Ni2Pd4Ge2Si (Pm)

Ni2Pd4Ge2Si was modelled from Pt2Pd4Ge2Si (Pm; itself made from Pd2Ge by substitution) by replacing Pt by Ni.

Method
Structure relaxed by PBE in the program Quantum ESPRESSO. Relaxed separately: the machine-learned potential PET-OMat-S.

Computing times, on virtual CPUs of a shared server
Method | k-points | One run
PBE (Quantum ESPRESSO) | 6×9×6 | 3.3 min on 8 CPUs
r2SCAN (VASP) | 6×9×6 | not given
PET-OMat-S | n/a | under 1 s on 1 CPU
One run is the wall time to compute the 9-atom cell from scratch, at fixed geometry with those k-points, plus any analysis of its bands, orbitals and charges, which differs between methods.

The density of states is a broadened average over interpolated bands, and can be 20% or more from the value at the Fermi level itself. The properties listed below are for a state with no moment on Ni.

Structure
The crystal is monoclinic (Pm). Its primitive cell in POSCAR format:
Ni2Pd4Ge2Si
1.0
6.4897 0 0.1358
0 3.4683 0
-3.125 0 5.6422
Si Ge Pd Ni
1 2 4 2
Direct
0.6712 0 0.3284
0.3628 0 0.6874
0.9902 0.5 0.0056
0.4185 0.5 0.0221
0.6195 0.5 0.5997
0.2617 0 0.2746
0.0097 0 0.7232
0.9234 0.5 0.3516
0.7429 0 0.0074

Properties
Property | PBE | PET-OMat-S
Formation energy (eV/atom) | −0.479 | −0.483
Volume per atom (Å³) | 14.27 | 14.23
Bulk modulus (GPa) | n/a | 146
Density of states at E_F (states/eV per atom) | 0.25 | n/a

It has no band gap in PBE.

Stability
At 0 K, PET-OMat-S finds no imaginary vibration in a supercell of 18 atoms.